Relaxed structures: WMoSi4

In WMoSi4, one Mo atom in 6 (site 1 of 2) was replaced by V, Nb or Ta. All runs used one cell of 36 atoms, in which the atoms and the lattice relaxed.

WMoSi4 (P2), relaxed in PBEsol (GPAW):
{"group": "P2", "cell": {"a": 6.592, "b": 4.582, "c": 7.935, "beta": 90.0}, "sites": [["Mo", "1a", 0, 0.5002, 0], ["Mo", "2e", 0.3331, 0.2498, 0.2499], ["Si", "2e", 0.0005, 0.4989, 0.3356], ["Si", "2e", 0.0006, 0.0011, 0.1635], ["Si", "2e", 0.3333, 0.7535, 0.0816], ["Si", "2e", 0.3333, 0.2471, 0.9182], ["Si", "2e", 0.3334, 0.745, 0.4177], ["Si", "2e", 0.3335, 0.2544, 0.5825], ["W", "1b", 0, 0.9999, 0.5], ["W", "2e", 0.3329, 0.7502, 0.7501]]}

V substituting for Mo (site 1 of 2) in WMoSi4 (P2), 1 in 6, relaxed in PBEsol (GPAW):
{"group": "C2", "cell": {"a": 13.101, "b": 9.167, "c": 10.297, "beta": 129.5}, "sites": [["Mo", "2a", 0, 0.7499, 0], ["Mo", "4c", 0.0417, 0.3752, 0.7496], ["Mo", "4c", 0.0428, 0.8746, 0.7506], ["Si", "4c", 0.0425, 0.6278, 0.418], ["Si", "4c", 0.0426, 0.1278, 0.4183], ["Si", "4c", 0.0801, 0.0021, 0.1614], ["Si", "4c", 0.0806, 0.4967, 0.1613], ["Si", "4c", 0.1237, 0.1247, 0.9194], ["Si", "4c", 0.1244, 0.8723, 0.5819], ["Si", "4c", 0.1245, 0.3723, 0.5822], ["Si", "4c", 0.1267, 0.6229, 0.9193], ["Si", "4c", 0.1657, 0.2507, 0.332], ["Si", "4c", 0.1672, 0.7507, 0.335], ["Si", "4c", 0.2043, 0.3752, 0.0807], ["Si", "4c", 0.2076, 0.877, 0.081], ["V", "2a", 0, 0.2499, 0], ["W", "4c", 0.2082, 0.1253, 0.7505], ["W", "4c", 0.2083, 0.6248, 0.7497], ["W", "4c", 0.2499, 0.0001, 0.5]]}

Nb substituting for Mo (site 1 of 2) in WMoSi4 (P2), 1 in 6, relaxed in PBEsol (GPAW):
{"group": "C2", "cell": {"a": 13.14, "b": 9.213, "c": 10.326, "beta": 129.5}, "sites": [["Mo", "2a", 0, 0.7499, 0], ["Mo", "4c", 0.0412, 0.3761, 0.7486], ["Mo", "4c", 0.0428, 0.8736, 0.7499], ["Nb", "2a", 0, 0.2498, 0], ["Si", "4c", 0.0424, 0.6268, 0.4183], ["Si", "4c", 0.0427, 0.1284, 0.4187], ["Si", "4c", 0.0808, 0.9986, 0.1639], ["Si", "4c", 0.0824, 0.5002, 0.1638], ["Si", "4c", 0.124, 0.8718, 0.5815], ["Si", "4c", 0.1242, 0.3733, 0.5819], ["Si", "4c", 0.1259, 0.6235, 0.9183], ["Si", "4c", 0.1262, 0.1214, 0.9186], ["Si", "4c", 0.1673, 0.7507, 0.3352], ["Si", "4c", 0.1678, 0.2507, 0.3361], ["Si", "4c", 0.2078, 0.3784, 0.0817], ["Si", "4c", 0.2078, 0.8764, 0.082], ["W", "4c", 0.2075, 0.1264, 0.7499], ["W", "4c", 0.2078, 0.6239, 0.7487], ["W", "4c", 0.2492, 0.0001, 0.4999]]}

Ta substituting for Mo (site 1 of 2) in WMoSi4 (P2), 1 in 6, relaxed in PBEsol (GPAW):
{"group": "C2", "cell": {"a": 13.141, "b": 9.213, "c": 10.326, "beta": 129.5}, "sites": [["Mo", "2a", 0, 0.7499, 0], ["Mo", "4c", 0.0411, 0.3763, 0.7485], ["Mo", "4c", 0.0429, 0.8734, 0.75], ["Si", "4c", 0.0424, 0.6267, 0.4183], ["Si", "4c", 0.0428, 0.1285, 0.4189], ["Si", "4c", 0.0808, 0.9985, 0.1641], ["Si", "4c", 0.0827, 0.5003, 0.1641], ["Si", "4c", 0.1239, 0.8717, 0.5813], ["Si", "4c", 0.1242, 0.3734, 0.5819], ["Si", "4c", 0.1259, 0.6236, 0.9181], ["Si", "4c", 0.1263, 0.1208, 0.9186], ["Si", "4c", 0.1672, 0.7507, 0.3351], ["Si", "4c", 0.1679, 0.2507, 0.3363], ["Si", "4c", 0.2079, 0.3789, 0.0818], ["Si", "4c", 0.2079, 0.8763, 0.0822], ["Ta", "2a", 0, 0.2498, 0], ["W", "4c", 0.2074, 0.1266, 0.7499], ["W", "4c", 0.2079, 0.6238, 0.7487], ["W", "4c", 0.2491, 0.0001, 0.4999]]}
